Crystal record: Ag3AlGa2S6 (P31c)

Ag3AlGa2S6 was derived from AgAlS2 (P3m1) by replacing 66.7% of the Al by Ga in an ordered pattern, then rearranging the Al and Ga atoms into a pattern of space group P31c.

HSE06: hybrid DFT (VASP), gave the structure
r2SCAN: meta-GGA DFT (VASP), relaxed for itself
rSCAN: meta-GGA DFT (GPAW), at the HSE06 geometry

Computing times, on virtual CPUs of a shared Intel Xeon server
Method | k-points | One run
HSE06 (VASP) | 2×2×1 | not given
r2SCAN (VASP) | 4×4×2 | not given
rSCAN (GPAW) | 4×4×2 | 15 min on 8 CPUs
MN15-L (VASP) | 4×4×2 | not given
HSEsol (VASP) | 2×2×1 | not given
One run is the wall time to compute the 24-atom cell from scratch, at fixed geometry with those k-points, plus any analysis of its bands, orbitals and charges, which differs between methods. Semilocal runs correct the energies, forces and stresses of HSE06 (VASP) for a coarse k-mesh, and a single run's time leaves them out.

The formation energy's elemental references include the S8 molecule. Optical values are for the mean permittivity over polarisations, from direct transitions, broadened by 0.1 eV or more, and lack excitons, local fields and phonons. They have a k-mesh of their own (6×6×4), which can leave them a few per cent off. For HSE06 they come from its own bands, often on a coarser mesh. The onset of absorption is not the band gap. In tests on known crystals, it was typically 23% too low in PBEsol and 8% too low in r2SCAN, but 9% too high with the hybrid HSE06. In tests on transparent crystals, the index at 589 nm was typically 11% too high in PBEsol and 6% too high in r2SCAN, and 3 or 4% off with the hybrid HSE06. The HSE06 k-mesh is coarse, which can put its gap about 0.1 eV off.

data_Ag3AlGa2S6
_symmetry_space_group_name_H-M 'P31c'
_symmetry_Int_Tables_number 159
_cell_length_a 6.155
_cell_length_b 6.155
_cell_length_c 13.698
_cell_angle_alpha 90
_cell_angle_beta 90
_cell_angle_gamma 120
loop_
_atom_site_label
_atom_site_fract_x
_atom_site_fract_y
_atom_site_fract_z
Al1 0.3333 0.6667 0.2237
Ga1 0.6667 0.3333 0.2305
Ga2 0 0 0.2303
S1 0.3332 0.3392 0.3187
S2 0.004 0.3371 0.1238
Ag1 0.3383 0.3325 0.4966

Property | HSE06 | r2SCAN | rSCAN
Band gap (eV) | 2.11 | 1.50 | 1.51
Formation energy (eV/atom) | −0.580 | −0.610 | n/a
Volume per atom (Å³) | 18.72 | 18.68 | n/a
Onset of strong absorption (10 per μm), in eV | 3.12 | 2.47 | n/a
Reflectance at 589 nm (%) | 23.2 | 28.8 | n/a
Refractive index at 589 nm | 2.86 | 3.30 | n/a

In HSE06 the gap is indirect. LDA in the program ABINIT disagrees on the band gap, giving 0.97 eV. The machine-learned potential SevenNet-l3i5 has no result, as it relaxes the crystal to another structure.

At 0 K, PBEsol in the program VASP finds a vibration that is very soft or unstable.